Crystal record: AgCuAl (Cc)

The starting structure is that of Al (P6_3/mmc), with 1/3 of the Al replaced by Cu and 1/3 of the Al replaced by Ag in one ordered arrangement.

How was it computed?
The DFT code relaxed the cell in PBEsol, with the DFT code's soft PAW datasets, plane waves to 420 eV, Gaussian smearing of 0.1 eV. A copy was also relaxed with the machine-learned potential PET-OMat-S.

Computing times, on virtual CPUs of a shared AMD EPYC server
Method | k-points | One run
PBEsol | 10×10×9 | 2.1 min on 1 CPU
r2SCAN | 10×10×9 | 2 min on 4 CPUs
HSE06 | 8×8×7 | 74 s on 6 CPUs
PET-OMat-S | n/a | under 1 s on 1 CPU
One run is the wall time to compute the 6-atom cell from scratch, at fixed geometry with those k-points, plus any analysis of its bands, orbitals and charges, which differs between methods.

The plasma energy is the unscreened one, from the bands' slopes on the Fermi surface, which was sampled on a fine grid of its own, and not on the k-mesh. It is not the plasmon's energy, which is shifted by transitions between bands. Among metals that have been measured, Drude fits to optical data mostly come within 10% of such values for simple and noble metals. They are up to about 40% lower for transition metals and their compounds, and lower still for strongly correlated ones. The mean over directions is a root mean square. The resistivity is only the part that phonons cause in a perfect, ordered crystal, by the Boltzmann equation with harmonic phonons and no thermal expansion. In tests, half of 74 compounds measured 1.1 to 2 times r2SCAN's value, or 1.2 to 2.1 times PBEsol's, in part from their defects. A quarter measured more, carbides often several times as much, and a few about a third less than was computed. The mean over directions is the inverse of the mean conductivity, and is near a polycrystal's value.

Where are the atoms?
The crystal is monoclinic (Cc). Its primitive cell in extended XYZ format, in Å:
6
Lattice="4.0185 -2.3864 -0.1229 4.0185 2.3864 -0.1229 -2.8193 0 4.5317" pbc="T T T"
Al 4.539 0.48 3.212
Al 5.948 -0.48 0.946
Cu 1.941 0.426 3.277
Cu 3.35 -0.426 1.011
Ag -0.767 0.47 3.339
Ag 0.642 -0.47 1.073

What is known of its stability?
At 0 K, PBEsol finds no imaginary vibration in a supercell of 108 atoms.

What does the calculation predict?
Property | PBEsol | PET-OMat-S
Formation energy (eV/atom) | −0.118 | −0.099
Volume per atom (Å³) | 14.21 | 14.77
Resistivity from phonons at 300 K (mean over directions), in μΩ cm | 6.44 | n/a
Drude plasma energy (mean over directions), in eV | 7.76 | n/a

It has no band gap in PBEsol. It has none in HSE06 either.